Computed properties of Ba2HfGeO6 (P4/mmm)

This crystal was modelled from Ba2SnGeO6 (P4/mmm; itself made from BaSnO3 by substitution) by replacing Sn by Hf.

We optimised the atoms and lattice with plane-wave PBEsol in GPAW, keeping the symmetry. For comparison we relaxed it with the machine-learned potential SevenNet-l3i5 and r2SCAN (VASP).

Computing times, on virtual CPUs of a shared Intel Xeon server
Method | k-points | One run
PBEsol (GPAW) | 8×8×4 | 3.8 min on 2 CPUs
r2SCAN (VASP) | 8×8×4 | not given
SevenNet-l3i5 | n/a | 1.4 s on 1 CPU
One run is the wall time to compute the 10-atom cell from scratch, at fixed geometry with those k-points, plus any analysis of its bands, orbitals and charges, which differs between methods.

A machine-learned potential finds that this structure, once disturbed, distorts and gains at least 11 meV per atom.

The crystal is tetragonal (P4/mmm). Its primitive cell in extended XYZ format, in Å:
10
Lattice="-4.0934 0 0 0 -4.0934 0 0 0 7.9406" pbc="T T T"
O -2.047 0 0
O 0 -2.047 0
O 0 0 2.107
O -2.047 0 3.97
O 0 -2.047 3.97
O 0 0 5.833
Ge 0 0 3.97
Hf 0 0 0
Ba -2.047 -2.047 2.083
Ba -2.047 -2.047 5.857

Hf has 6 O at 2.05 to 2.11 Å; Ge has 6 O at 1.86 to 2.05 Å.

Property | Method and value
Band gap (eV) | PBEsol gives 1.56, r2SCAN gives 2.15
Formation energy (eV/atom) | PBEsol gives −2.815, SevenNet-l3i5 gives −2.734, r2SCAN gives −3.064
Volume per atom (Å³) | PBEsol gives 13.31, SevenNet-l3i5 gives 13.77, r2SCAN gives 13.29
Bulk modulus (GPa) | SevenNet-l3i5 gives 152
Harmonic-mean electron mass (m_e) | PBEsol gives 0.295, r2SCAN gives 0.316

In PBEsol the gap is indirect; the valence edge is mainly O p; the conduction edge is mainly Ge s and O p. In VASP, PBEsol gives a band gap of 1.72 eV.

At 0 K, SevenNet-l3i5 finds it unstable, with imaginary vibration at the zone centre (down to 184i cm⁻¹).